Relaxed structures: Sc2InGaO6

One point defect at a time was put into Sc2InGaO6: Sc vacancy (site 1 of 2); Sc vacancy (site 2 of 2). The perfect cell has 40 atoms. Its lattice was held, and the atoms relaxed.

A neutral Sc vacancy (site 1 of 2) in Sc2InGaO6 (R3), 40-atom cell, spin-polarized, relaxed in r2SCAN:
{"group": "R3", "cell": {"a": 10.574, "c": 14.169}, "sites": [["Ga", "3a", 0, 0, 0.8381], ["Ga", "9b", 0.0089, 0.4987, 0.8492], ["In", "3a", 0, 0, 0.3574], ["In", "9b", 0.0109, 0.5026, 0.3596], ["O", "9b", 0.0001, 0.7979, 0.5822], ["O", "9b", 0.0043, 0.3223, 0.5831], ["O", "9b", 0.006, 0.8491, 0.2461], ["O", "9b", 0.0217, 0.1869, 0.0846], ["O", "9b", 0.023, 0.6879, 0.0842], ["O", "9b", 0.1518, 0.0031, 0.7623], ["O", "9b", 0.1669, 0.4775, 0.0886], ["O", "9b", 0.1722, 0.6856, 0.5823], ["Sc", "3a", 0, 0, 0.1425], ["Sc", "9b", 0.0029, 0.5034, 0.641], ["Sc", "9b", 0.1662, 0.3335, 0.4768]]}

A neutral Sc vacancy (site 1 of 2) in Sc2InGaO6 (R3), 40-atom cell, spin-polarized, relaxed in PBEsol:
{"group": "R3", "cell": {"a": 10.561, "c": 14.137}, "sites": [["Ga", "3a", 0, 0, 0.8435], ["Ga", "9b", 0.007, 0.5002, 0.8519], ["In", "3a", 0, 0, 0.3567], ["In", "9b", 0.0141, 0.505, 0.3586], ["O", "9b", 0.003, 0.7999, 0.5807], ["O", "9b", 0.0033, 0.8487, 0.2451], ["O", "9b", 0.0053, 0.3233, 0.5826], ["O", "9b", 0.0213, 0.1877, 0.0844], ["O", "9b", 0.0233, 0.6874, 0.0826], ["O", "9b", 0.1524, 0.0051, 0.7638], ["O", "9b", 0.1657, 0.4763, 0.0868], ["O", "9b", 0.1749, 0.6839, 0.5821], ["Sc", "3a", 0, 0, 0.1412], ["Sc", "9b", 0.0029, 0.5033, 0.6414], ["Sc", "9b", 0.0048, 0.5035, 0.1453]]}

A neutral Sc vacancy (site 2 of 2) in Sc2InGaO6 (R3), 40-atom cell, spin-polarized, relaxed in r2SCAN:
{"group": "R3", "cell": {"a": 10.574, "c": 14.169}, "sites": [["Ga", "3a", 0, 0, 0.8534], ["Ga", "9b", 0.0007, 0.5045, 0.8565], ["In", "3a", 0, 0, 0.3328], ["In", "9b", 0.0034, 0.5051, 0.3584], ["O", "9b", 0.0071, 0.3218, 0.5817], ["O", "9b", 0.0082, 0.8282, 0.5804], ["O", "9b", 0.0097, 0.8367, 0.2518], ["O", "9b", 0.0226, 0.6862, 0.0879], ["O", "9b", 0.0285, 0.2172, 0.0891], ["O", "9b", 0.1461, 0.0046, 0.7537], ["O", "9b", 0.1641, 0.4756, 0.0818], ["O", "9b", 0.1723, 0.1545, 0.9172], ["Sc", "3a", 0, 0, 0.6426], ["Sc", "9b", 0.0003, 0.5013, 0.6379], ["Sc", "9b", 0.0026, 0.4991, 0.145]]}

A neutral Sc vacancy (site 2 of 2) in Sc2InGaO6 (R3), 40-atom cell, spin-polarized, relaxed in PBEsol:
{"group": "R3", "cell": {"a": 10.561, "c": 14.137}, "sites": [["Ga", "3a", 0, 0, 0.8529], ["Ga", "9b", 0.0016, 0.5036, 0.856], ["In", "3a", 0, 0, 0.3332], ["In", "9b", 0.0021, 0.5036, 0.3604], ["O", "9b", 0.0081, 0.8346, 0.2525], ["O", "9b", 0.0082, 0.3227, 0.5812], ["O", "9b", 0.0083, 0.8282, 0.5802], ["O", "9b", 0.0241, 0.6863, 0.0874], ["O", "9b", 0.0292, 0.2158, 0.0891], ["O", "9b", 0.1468, 0.0066, 0.7529], ["O", "9b", 0.1651, 0.4786, 0.0806], ["O", "9b", 0.1731, 0.1553, 0.9164], ["Sc", "3a", 0, 0, 0.642], ["Sc", "9b", 0.0031, 0.4996, 0.1455], ["Sc", "9b", 0.0039, 0.5014, 0.6397]]}
